Tetragonal RuIr2Cu2Al4 from first principles

The starting structure is that of Al2Cu (I4/mmm), with 1/3 of the Al replaced by Ir and 1/3 of the Cu replaced by Ru in one ordered arrangement.

Structure relaxed by r2SCAN in our DFT code. Also run on that structure: the hybrid HSE06 (our DFT code). Relaxed separately: PBEsol (our DFT code) and the machine-learned potential SevenNet-0.

Computing times, on virtual CPUs of a shared AMD EPYC server
Method | k-points | One run
r2SCAN (our DFT code) | 8×8×8 | 1.8 min on 1 CPU
r2SCAN (VASP) | 8×8×8 | not given
PBEsol (our DFT code) | 8×8×8 | 75 s on 1 CPU
HSE06 (our DFT code) | 8×8×8 | 3.5 min on 12 CPUs
HSE12s (our DFT code) | 8×8×8 | 3.2 min on 12 CPUs
SevenNet-0 | n/a | under 1 s on 1 CPU
One run is the wall time to compute the 9-atom cell from scratch, at fixed geometry with those k-points, plus any analysis of its bands, orbitals and charges, which differs between methods.

HSE06 tends to make a metal's bands too wide and its moments too large, so a GGA is often nearer to measurement. The density of states is a broadened average over interpolated bands, and can be 20% or more from the value at the Fermi level itself.

Tetragonal, I-4m2 (No. 119), with a = 4.049 Å, c = 17.299 Å
Al 4f (1/2, 0, 0.0867), 2d (1/2, 0, 1/4), 2c (0, 1/2, 1/4)
Cu 4e (0, 0, 0.1699)
Ru 2b (0, 0, 1/2)
Ir 4f (0, 1/2, 0.0839)

Property | Method and value
Formation energy (eV/atom) | r2SCAN gives −0.057, PBEsol gives −0.002, SevenNet-0 gives −0.038
Volume per atom (Å³) | r2SCAN gives 15.75, PBEsol gives 15.62, SevenNet-0 gives 16.12
Bulk modulus (GPa) | PBEsol gives 151
Density of states at E_F (states/eV per atom) | r2SCAN gives 0.69, HSE06 gives 0.57, PBEsol gives 0.72
Shear modulus (GPa) | PBEsol gives 24
Debye temperature from elasticity (K) | PBEsol gives 228
Highest phonon at Γ (cm⁻¹) | PBEsol gives 333, SevenNet-0 gives 355

It has no band gap in r2SCAN, and the states at the Fermi level are mainly Ir d and Ru d. It has none in HSE06 or HSE12s either.

At 0 K, PBEsol finds no imaginary vibration at the zone centre, though SevenNet-0 finds a vibration that is very soft or unstable.